NaCa2BiO (P4/mmm)

This crystal was derived from NaCa2AsO (P4/mmm) by replacing As by Bi.

Method
We optimised the atoms and lattice with plane-wave r2SCAN in VASP, keeping the symmetry. We then ran the hybrid HSE06 (VASP) on the result. For comparison we relaxed it with PBEsol (VASP).

Computing times, on virtual CPUs of a shared Intel Xeon server
Method | k-points | One run
r2SCAN (VASP) | 6×6×6 | 1.7 min on 1 CPU
PBEsol (VASP) | 6×6×6 | 41 s on 1 CPU
mBJ (VASP) | 6×6×6 | 97 s on 1 CPU
HSE06 (VASP) | 3×3×3 | 2.3 min on 1 CPU
B3PW91 (VASP) | 3×3×3 | 2.5 min on 1 CPU
One run is the wall time to compute the 5-atom cell from scratch, at fixed geometry with those k-points, plus any analysis of its bands, orbitals and charges, which differs between methods.

Spin-orbit coupling is left out of the properties listed below, though the crystal holds Bi. For the thermal conductivity, force constants were fitted to randomly displaced supercells, with k-meshes of their own, for the phonons' Boltzmann equation with three-phonon, four-phonon and isotope scattering. The crystal is perfect, ordered and at its 0 K volume, and conduction and scattering by electrons are left out. With r2SCAN or PBEsol, half of about 90 measured crystals came within a fifth and nine in ten within a factor of 2, not counting the softest and most anharmonic, for which no value is given. Heat that tunnels between modes is added, by Wigner's formula. Where no program gave Born charges under r2SCAN, PBEsol's were used, which in eleven tests changed a value by up to 4%. A learned potential lacks long-range dipole forces, and is typically 10 to 25% from DFT.

Properties
Method | Band gap (eV) | Formation energy (eV/atom) | Volume per atom (Å³) | Mean lattice thermal conductivity at 300 K (W/(m K))
r2SCAN | 0.99 | −1.773 | 21.85 | 3.96
HSE06 | 1.33 | n/a | n/a | n/a
PBEsol | 0.55 | −1.615 | 21.43 | n/a

In r2SCAN the gap is direct; the valence edge is mainly Bi p; the conduction edge is mainly Ca d. The hybrid B3PW91 in the program VASP disagrees on the band gap, giving 1.77 eV.

Stability
At 0 K, PBEsol finds no imaginary vibration at the zone centre.

Structure
The crystal is tetragonal (P4/mmm). Its primitive cell in extended XYZ format, in Å:
5
Lattice="4.814 0 0 0 4.814 0 0 0 4.7138" pbc="T T T"
O 0 0 2.357
Na 0 0 0
Ca 0 2.407 2.357
Ca 2.407 0 2.357
Bi 2.407 2.407 0